Cs3TlIn2O6 (C2/m)

Cs3TlIn2O6 was derived from CsTlO2 (R-3m) by replacing 66.7% of the Tl by In in an ordered pattern.

Method
The geometry is from r2SCAN (our DFT code, 500 eV cutoff) under symmetry constraints. Single-point runs followed with the hybrid HSE06 (our DFT code). Values from PBEsol (our DFT code) and the machine-learned potential MACE-MPA-0+D3(BJ) follow a separate relaxation.

Computing times, on virtual CPUs of a shared AMD EPYC server
Method | k-points | One run
r2SCAN (our DFT code) | 5×5×4 | 57 s on 1 CPU
PBEsol (our DFT code) | 5×5×4 | 48 s on 1 CPU
TM (VASP) | 5×5×4 | not given
HSEsol (our DFT code) | 3×3×2 | 43 s on 1 CPU
HSE06 (our DFT code) | 3×3×2 | 47 s on 1 CPU
MACE-MPA-0+D3(BJ) | n/a | under 1 s on 1 CPU
One run is the wall time to compute the 12-atom cell from scratch, at fixed geometry with those k-points, plus any analysis of its bands, orbitals and charges, which differs between methods.

Spin-orbit coupling is left out of the properties listed below, though the crystal holds Tl.

Structure
{"space_group": "C2/m (No. 12)", "abc_angstrom": [5.998, 10.393, 6.997], "angles": [90, 106.58, 90], "sites": [["O", "4i", 0.2098, 0, 0.6649], ["O", "8j", 0.272, 0.1728, 0.3343], ["Cs", "2a", 0, 0, 0], ["Cs", "4g", 0, 0.334, 0], ["In", "4h", 0, 0.1667, 0.5], ["Tl", "2d", 0, 0.5, 0.5]]}

Properties
Band gap (eV): r2SCAN gives 2.01, HSE06 gives 2.79, PBEsol gives 1.60
Formation energy (eV/atom): r2SCAN gives −1.439, PBEsol gives −1.335, MACE-MPA-0+D3(BJ) gives −1.487
Volume per atom (Å³): r2SCAN gives 17.42, PBEsol gives 17.08, MACE-MPA-0+D3(BJ) gives 17.70
Mean static permittivity: r2SCAN gives 14.4, PBEsol gives 15.5
Bulk modulus (GPa): PBEsol gives 88, MACE-MPA-0+D3(BJ) gives 81
Harmonic-mean electron mass (m_e): r2SCAN gives 0.334, PBEsol gives 0.297
Harmonic-mean hole mass (m_e): r2SCAN gives 1.78, PBEsol gives 1.58

In r2SCAN the gap is indirect; the valence edge is mainly O p.

Stability
At 0 K, r2SCAN finds no imaginary vibration at the zone centre.